Orthorhombic W3Ta3PtAg from first principles

This crystal was derived from W3Mo3PtAg (Pmmm; itself made from Mo3Pt by substitution) by replacing Mo by Ta.

Method
The geometry is from r2SCAN (our DFT code, 500 eV cutoff) under symmetry constraints. Values from PBEsol (our DFT code) and the machine-learned potential PET-MAD-S 1.6 follow a separate relaxation.

Computing times, on virtual CPUs of a shared Intel Xeon (Granite Rapids) server
Method | k-points | One run
r2SCAN (our DFT code) | 9×9×5 | 4.8 min on 1 CPU
r2SCAN (VASP) | 9×9×5 | not given
PBEsol (our DFT code) | 9×9×5 | 1.7 min on 1 CPU
r2SCAN+SOC (our DFT code) | 9×9×5 | 2.1 min on 8 CPUs
PET-MAD-S 1.6 | n/a | under 1 s on 1 CPU
One run is the wall time to compute the 8-atom cell from scratch, at fixed geometry with those k-points, plus any analysis of its bands, orbitals and charges, which differs between methods.

The cell's proportions changed by 27% as it relaxed. A machine-learned potential finds that this structure, once disturbed, distorts and gains at least 8 meV per atom. The density of states is a broadened average over interpolated bands, and can be 20% or more from the value at the Fermi level itself.

Structure
Orthorhombic, Pmmm (No. 47), with a = 3.435 Å, b = 4.416 Å, c = 8.757 Å
Ta 2s (1/2, 0, 0.250), 1h (1/2, 1/2, 1/2)
Ag 1a (0, 0, 0)
W 1f (1/2, 1/2, 0), 2r (0, 1/2, 0.246)
Pt 1c (0, 0, 1/2)

Stability
At 0 K, PBEsol finds no imaginary vibration at the zone centre, though PET-MAD-S 1.6 finds it unstable, with imaginary vibration in a supercell of 64 atoms (down to 52i cm⁻¹). In r2SCAN it is unstable against its elements.

Properties
Property | r2SCAN | PBEsol | PET-MAD-S 1.6
Formation energy (eV/atom) | 0.072 | 0.053 | 0.055
Volume per atom (Å³) | 16.60 | 16.33 | 16.57
Bulk modulus (GPa) | 251 | 256 | 230
Density of states at E_F (states/eV per atom) | 0.77 | 0.81 | n/a
Shear modulus (GPa) | 77 | 76 | 75
Debye temperature from elasticity (K) | 276 | 273 | 272

It has no band gap in r2SCAN, and the states at the Fermi level are mainly Ta d and W d. The force field EAM has no result, as it relaxes the crystal to another structure.